Relaxed structures: PtSe2

The crystal structure of PtSe2 was changed from P21/c to octahedral (1T), pyrite or trigonal prismatic (2H). The composition was held, and the atoms and the lattice relaxed within each structure's symmetry.

PtSe2 (P-3m1), relaxed in r2SCAN+rVV10 (VASP):
{"group": "P-3m1", "cell": {"a": 3.736, "c": 5.266}, "sites": [["Pt", "1a", 0, 0, 0], ["Se", "2d", "1/3", "2/3", 0.2467]]}

PtSe2 (Pa-3), relaxed in r2SCAN+rVV10 (VASP):
{"group": "Pa-3", "cell": {"a": 6.171}, "sites": [["Pt", "4a", 0, 0, 0], ["Se", "8c", 0.1355, 0.6355, 0.8645]]}

PtSe2 (Pa-3), relaxed in rev-vdW-DF2 (VASP):
{"group": "Pa-3", "cell": {"a": 6.206}, "sites": [["Pt", "4a", 0, 0, 0], ["Se", "8c", 0.1334, 0.6334, 0.8666]]}

PtSe2 (P63/mmc), unstable to distortion according to a learned potential, relaxed in r2SCAN+rVV10 (VASP):
{"group": "P6_3/mmc", "cell": {"a": 3.6, "c": 11.239}, "sites": [["Pt", "2c", "1/3", "2/3", 0.25], ["Se", "4f", "1/3", "2/3", 0.6174]]}

PtSe2 (P63/mmc), unstable to distortion according to a learned potential, relaxed in rev-vdW-DF2 (VASP):
{"group": "P6_3/mmc", "cell": {"a": 3.596, "c": 11.162}, "sites": [["Pt", "2c", "1/3", "2/3", 0.25], ["Se", "4f", "1/3", "2/3", 0.6132]]}
